Relaxed structures: MgGeN2

Hydrostatic pressure was applied to MgGeN2. The atoms and the lattice relaxed at each pressure.

MgGeN2 (R3m), at 5 GPa, relaxed in PBEsol (GPAW) (doubtful):
{"group": "R3m", "cell": {"a": 3.168, "c": 16.069}, "sites": [["Ge", "3a", 0, 0, 0.0079], ["Mg", "3a", 0, 0, 0.4966], ["N", "3a", 0, 0, 0.1177], ["N", "3a", 0, 0, 0.6278]]}

MgGeN2 (R3m), at 10 GPa, relaxed in PBEsol (GPAW) (doubtful):
{"group": "R3m", "cell": {"a": 3.138, "c": 15.921}, "sites": [["Ge", "3a", 0, 0, 0.9924], ["Mg", "3a", 0, 0, 0.503], ["N", "3a", 0, 0, 0.3726], ["N", "3a", 0, 0, 0.882]]}

MgGeN2 (R3m), at 15 GPa, relaxed in PBEsol (GPAW) (doubtful):
{"group": "R3m", "cell": {"a": 3.11, "c": 15.792}, "sites": [["Ge", "3a", 0, 0, 0.0074], ["Mg", "3a", 0, 0, 0.4973], ["N", "3a", 0, 0, 0.1182], ["N", "3a", 0, 0, 0.6271]]}
